Relaxed structures: NiSi

Shear strain was applied to NiSi between [001] and [010]. The strain is the decrease of the right angle between them, in hundredths of a radian. Only the atoms relaxed in the strained cells.

NiSi (Pnma), +2.25% shear strain between [001] and [010], relaxed in r2SCAN (VASP):
{"group": "P2_1/c", "cell": {"a": 3.357, "b": 5.091, "c": 6.437, "beta": 120.14}, "sites": [["Ni", "4e", 0.0594, 0.008, 0.8106], ["Si", "4e", 0.3371, 0.6791, 0.0841]]}

NiSi (Pnma), +2.25% shear strain between [001] and [010], relaxed in PBEsol (VASP):
{"group": "P2_1/c", "cell": {"a": 3.371, "b": 5.085, "c": 6.396, "beta": 120.51}, "sites": [["Ni", "4e", 0.0618, 0.0097, 0.8126], ["Si", "4e", 0.341, 0.6789, 0.0877]]}

NiSi (Pnma), +4.5% shear strain between [001] and [010], relaxed in r2SCAN (VASP):
{"group": "P2_1/c", "cell": {"a": 3.358, "b": 5.091, "c": 6.372, "beta": 119.19}, "sites": [["Ni", "4e", 0.0576, 0.008, 0.8102], ["Si", "4e", 0.3401, 0.6796, 0.0841]]}

NiSi (Pnma), +4.5% shear strain between [001] and [010], relaxed in PBEsol (VASP):
{"group": "P2_1/c", "cell": {"a": 3.372, "b": 5.085, "c": 6.331, "beta": 119.57}, "sites": [["Ni", "4e", 0.0605, 0.0097, 0.8123], ["Si", "4e", 0.3443, 0.6794, 0.0877]]}

NiSi (Pnma), +6.75% shear strain between [001] and [010], relaxed in r2SCAN (VASP):
{"group": "P2_1/c", "cell": {"a": 3.359, "b": 5.091, "c": 6.308, "beta": 118.23}, "sites": [["Ni", "4e", 0.0552, 0.008, 0.8094], ["Si", "4e", 0.3433, 0.6805, 0.084]]}

NiSi (Pnma), +6.75% shear strain between [001] and [010], relaxed in PBEsol (VASP):
{"group": "P2_1/c", "cell": {"a": 3.373, "b": 5.085, "c": 6.267, "beta": 118.61}, "sites": [["Ni", "4e", 0.0586, 0.0097, 0.8115], ["Si", "4e", 0.3479, 0.6803, 0.0876]]}
